Trigonal Ge3NO4F3 from first principles

Ge3NO4F3 was modelled from Ge3PO4F3 (R3) by replacing P by N.

r2SCAN+rVV10: meta-GGA DFT (VASP), gave the structure
HSE06: hybrid DFT (VASP), at the r2SCAN+rVV10 geometry
rev-vdW-DF2: plane-wave DFT (VASP), relaxed for itself

Computing times, on virtual CPUs of a shared AMD EPYC server
Method | k-points | One run
r2SCAN+rVV10 (VASP) | 6×6×6 | 3.6 min on 16 CPUs
rev-vdW-DF2 (VASP) | 6×6×6 | 6 min on 16 CPUs
HSE06 (VASP) | 4×4×4 | 23 min on 16 CPUs
One run is the wall time to compute the 11-atom cell from scratch, at fixed geometry with those k-points, plus any analysis of its bands, orbitals and charges, which differs between methods. Semilocal runs correct the energies, forces and stresses of HSE06 (VASP) for a coarse k-mesh, and a single run's time leaves them out.

The HSE06 k-mesh is coarse, which can put its gap about 0.05 eV off.

The crystal is trigonal (R3). Its primitive cell in POSCAR format:
Ge3NO4F3
1.0
5.421 3.1298 1.6858
-5.421 3.1298 1.6858
0 -6.2596 1.6858
O F N Ge
4 3 1 3
Direct
0.5885 0.5885 0.5885
0.9899 0.2023 0.0135
0.2023 0.0135 0.9899
0.0135 0.9899 0.2023
0.3821 0.7148 0.8372
0.7148 0.8372 0.3821
0.8372 0.3821 0.7148
0.074 0.074 0.074
0.5329 0.5306 0.8405
0.5306 0.8405 0.5329
0.8405 0.5329 0.5306

N has 3 O at 1.26 Å.

Property | Method and value
Band gap (eV) | r2SCAN+rVV10 gives 1.97, HSE06 gives 2.83, rev-vdW-DF2 gives 1.93
Formation energy (eV/atom) | r2SCAN+rVV10 gives −1.268, rev-vdW-DF2 gives −1.302
Volume per atom (Å³) | r2SCAN+rVV10 gives 15.60, rev-vdW-DF2 gives 16.61
Harmonic-mean electron mass (m_e) | r2SCAN+rVV10 gives 1.623
Harmonic-mean hole mass (m_e) | r2SCAN+rVV10 gives 3.71

In r2SCAN+rVV10 the gap is indirect; the valence edge is mainly Ge s, O p and F p; the conduction edge is mainly N p, O p and Ge p.